Computed properties of CaTiCu2 (P4/mmm)

CaTiCu2 was modelled from CaTiNi2 (P4/mmm) by replacing Ni by Cu.

How was it computed?
The geometry is from r2SCAN (our DFT code, 500 eV cutoff) under symmetry constraints. Single-point runs followed with the hybrid HSE06 (our DFT code).

Computing times, on virtual CPUs of a shared AMD EPYC server
Method | k-points | One run
r2SCAN (our DFT code) | 11×11×5 | 40 s on 1 CPU
MS-PBEl (VASP) | 11×11×5 | not given
MS2 (GPAW) | 11×11×5 | not given
HSE06 (our DFT code) | 9×9×4 | 40 s on 4 CPUs
HSE12 (our DFT code) | 9×9×4 | 53 s on 4 CPUs
One run is the wall time to compute the 4-atom cell from scratch, at fixed geometry with those k-points, plus any analysis of its bands, orbitals and charges, which differs between methods.

r2SCAN tends to overstate a metal's moments. The plasma energy is the unscreened one, from the bands' slopes on the Fermi surface, which was sampled on a fine grid of its own, and not on the k-mesh. It is not the plasmon's energy, which is shifted by transitions between bands. Among metals that have been measured, Drude fits to optical data mostly come within 10% of such values for simple and noble metals. They are up to about 40% lower for transition metals and their compounds, and lower still for strongly correlated ones. The mean over directions is a root mean square, and can be far from the value in any one direction: here the values in the basal plane and along c differ by a factor of up to 1.8. HSE06 tends to make a metal's bands too wide and its moments too large, so a GGA is often nearer to measurement. The spins were started parallel, and another order may lie lower.

Where are the atoms?
The crystal is tetragonal (P4/mmm). Its primitive cell in POSCAR format:
CaTiCu2
1.0
3.215 0 0
0 3.215 0
0 0 6.8084
Ca Ti Cu
1 1 2
Direct
0 0 0
0 0 0.5
0.5 0.5 0.3082
0.5 0.5 0.6918

What is known of its stability?
At 0 K, PBEsol in our DFT code finds no imaginary vibration at the zone centre, though the machine-learned potential MACE-MPA-0 finds it unstable, with imaginary vibration in a supercell of 16 atoms (down to 28i cm⁻¹).

What does the calculation predict?
Property | Method and value
Formation energy (eV/atom) | r2SCAN gives −0.007
Spin moment per atom (μB) | r2SCAN gives 0.16, HSE06 gives 0.23
Volume per atom (Å³) | r2SCAN gives 17.59
Drude plasma energy (mean over directions), in eV | r2SCAN gives 3.71

It has no band gap in r2SCAN. It has none in HSE06 or HSE12 either. Local-orbital LDA in the program SIESTA disagrees on the volume per atom, giving 16.19 Å³. LDA in the program Quantum ESPRESSO disagrees on the spin moment per atom, giving 0.00 μB.